Magnetic moments of Na4Cr2O5 (Fddd)

The starting structure is that of Na4Mn2O5 (Fddd), with Mn replaced by Cr.

Method
VASP relaxed the atoms and the lattice in PBE+U, with PBE PAW potentials (O, Na_pv, Cr_pv), a 520 eV cutoff, Gaussian smearing of 0.05 eV, U = 3.7 eV on Cr d and 5×5×5 k-points along the computed cell's own vectors. r2SCAN was run once at that geometry, with no U, from the same starting spins. Its potential for Cr has the 3p shell in the core. The spins are collinear and spin–orbit coupling is left out, so no moment has an orbital part. An atom's moment is the part within a sphere round it, so the atoms' moments needn't add up to the cell's. In a test, such moments on V to Ni lay typically 0.2 to 0.4 μB from measured ordered moments. In a test, a search of spin orders like the one below ended with antiparallel spins for three in four known antiferromagnets, and with parallel ones for seven in eight ferromagnets.

Computing times, on virtual CPUs of a shared Intel Xeon server
Method | k-points | Work | Runs | Total CPU time
PBE+U (VASP) | 5×5×5 | 1 cell of 22 atoms, relaxed | 6 | 2.7 h
r2SCAN (VASP) | 5×5×5 | 1 cell of 22 atoms, fixed geometry | 1 | 59 min
A total includes any relaxation, mostly from another method's geometry, and further runs for band edges, spin states, other properties or references, whose cells and meshes can differ.

The PBE+U formation energy is against the pure elements, each relaxed by the same method but with no U on Cr. It includes the fitted corrections of Wang et al. (2021) that the Materials Project uses: −0.687 eV for each O and −1.999 eV for each Cr. In a test on known compounds, such values lay typically 0.05 eV per atom from measured enthalpies, and over 0.18 in one case of ten. It doesn't show whether the crystal is stable against other compounds.

Structure
The crystal is orthorhombic (Fddd). Its 22-atom cell in fractional coordinates:
a, b, c = 5.508, 5.508, 10.546 Å; α, β, γ = 98.71°, 81.29°, 65.14°
O 0.25 0.25 0.5
O 0.1846 0.8154 0.6307
O 0.9339 0.5661 0.1321
O 0.5661 0.9339 0.8679
O 0.3161 0.6839 0.3679
O 0.6839 0.3161 0.6321
O 0.8154 0.1846 0.3693
O 0.0654 0.4346 0.8693
O 0 0 0
O 0.4346 0.0654 0.1307
Na 0.8468 0.1514 0.813
Na 0.9098 0.5883 0.687
Na 0.1514 0.8468 0.187
Na 0.3402 0.6617 0.813
Na 0.4032 0.0986 0.687
Na 0.5883 0.9098 0.313
Na 0.0986 0.4032 0.313
Na 0.6617 0.3402 0.187
Cr 0.4616 0.4616 0.5
Cr 0.2116 0.2116 0
Cr 0.7884 0.7884 0
Cr 0.0384 0.0384 0.5

Spin moments in μB, in the same order of atoms:
PBE+U: 0.00 0.00 0.00 0.00 0.00 0.00 0.00 0.00 0.00 0.00 0.00 0.00 0.00 0.00 0.00 0.00 0.00 0.00 2.88 2.88 −2.88 −2.88
r2SCAN: 0.00 0.00 0.00 0.00 0.00 0.00 0.00 0.00 0.00 0.00 0.00 0.00 0.00 0.00 0.00 0.00 0.00 0.00 2.79 2.79 −2.78 −2.78

Results
Property | Method and value
Net spin moment of the 22-atom cell | PBE+U gives 0.00 μB, r2SCAN gives 0.00 μB
Formation energy | PBE+U gives −1.934 eV/atom
Volume | PBE+U gives 12.67 Å³ per atom

In PBE+U the state given has antiparallel spins that cancel, and a gap at the computed k-points. Its spins started with sizes of 4 μB on Cr. The crystal was first relaxed from a start with parallel spins, and two other patterns of signs were then tried at that geometry. The lower lay 26 meV per atom of Cr below the first state, so it was relaxed in its turn and is the one given. The first had parallel spins, with a net moment of 12.00 μB for this cell. An order that wasn't tried may lie lower. The relaxation kept the symmetry of the atoms and their starting spins. Any distortions of under 0.02 Å were then averaged out.